MgCo2SnO6 (Amm2)

The starting structure is that of CaPbTi2O6 (Amm2), with Ti replaced by Co, Ca replaced by Mg, and Pb replaced by Sn.

Method
VASP relaxed the atoms and the lattice in PBE+U, with PBE PAW potentials (O, Mg, Co, Sn_d), a 520 eV cutoff, Gaussian smearing of 0.05 eV, U = 3.32 eV on Co d and 4×4×4 k-points along the computed cell's own vectors. r2SCAN was run once at that geometry, with no U, from the same starting spins. The spins are collinear and spin–orbit coupling is left out, so no moment has an orbital part. An atom's moment is the part within a sphere round it, so the atoms' moments needn't add up to the cell's. In a test, such moments on V to Ni lay typically 0.2 to 0.4 μB from measured ordered moments. In a test, a search of spin orders like the one below ended with antiparallel spins for three in four known antiferromagnets, and with parallel ones for seven in eight ferromagnets.

Computing times, on virtual CPUs of a shared Intel Xeon server
Method | k-points | Work | Runs | Total CPU time
PBE+U (VASP) | 4×4×4 | 1 cell of 20 atoms, relaxed | 18 | 7.7 h
r2SCAN (VASP) | 4×4×4 | 1 cell of 20 atoms, fixed geometry | 1 | 32 min
A total includes any relaxation, mostly from another method's geometry, and further runs for band edges, spin states, other properties or references, whose cells and meshes can differ.

A machine-learned potential finds that the relaxed structure, once disturbed, distorts and gains about 80 meV per atom or more. The atoms moved far, or the cell changed much in shape, as it relaxed. So its bonds may not be those of the starting structure. The PBE+U formation energy is against the pure elements, each relaxed by the same method but with no U on Co. It includes the fitted corrections of Wang et al. (2021) that the Materials Project uses: −0.687 eV for each O and −1.638 eV for each Co. In a test on known compounds, such values lay typically 0.05 eV per atom from measured enthalpies, and over 0.18 in one case of ten. It doesn't show whether the crystal is stable against other compounds.

Structure
The crystal is orthorhombic (Amm2). Its 20-atom cell in fractional coordinates:
a, b, c = 6.122, 6.122, 6.372 Å; α, β, γ = 90°, 90°, 75.43°
O 0.2162 0.9042 0.25
O 0.9042 0.2162 0.25
O 0.6203 0.0484 0
O 0.0484 0.6203 0
O 0.3185 0.3185 0.25
O 0.6027 0.6027 0.25
O 0.2162 0.9042 0.75
O 0.9042 0.2162 0.75
O 0.6203 0.0484 0.5
O 0.0484 0.6203 0.5
O 0.3185 0.3185 0.75
O 0.6027 0.6027 0.75
Mg 0.9807 0.9807 0
Mg 0.9807 0.9807 0.5
Co 0.4741 0.9747 0.25
Co 0.9747 0.4741 0.25
Co 0.4741 0.9747 0.75
Co 0.9747 0.4741 0.75
Sn 0.4524 0.4524 0
Sn 0.4524 0.4524 0.5

Spin moments in μB, in the same order of atoms:
PBE+U: 0.37 −0.37 0.00 0.00 0.00 0.00 −0.37 0.37 0.00 0.00 0.00 0.00 0.00 0.00 2.90 −2.90 −2.90 2.90 0.00 0.00
r2SCAN: 0.42 −0.42 0.00 0.00 0.00 0.00 −0.42 0.42 0.00 0.00 0.00 0.00 0.00 0.00 2.84 −2.84 −2.84 2.84 0.00 0.00

Results
Net spin moment of the 20-atom cell: PBE+U gives 0.00 μB, r2SCAN gives 0.00 μB
Formation energy: PBE+U gives −1.657 eV/atom
Volume: PBE+U gives 11.56 Å³ per atom

In PBE+U the state given has antiparallel spins that cancel, and a gap at the computed k-points. Its spins started with sizes of 4 μB on Co. The cell was doubled to hold this order. The crystal was first relaxed from a start with parallel spins, and two other patterns of signs were then tried at that geometry. The lower lay 125 meV per atom of Co below the first state, so it was relaxed in its turn and is the one given. The first had parallel spins, with a net moment of 15.97 μB for this cell. An order that wasn't tried may lie lower. The relaxation kept the symmetry of the atoms and their starting spins. Any distortions of under 0.02 Å were then averaged out.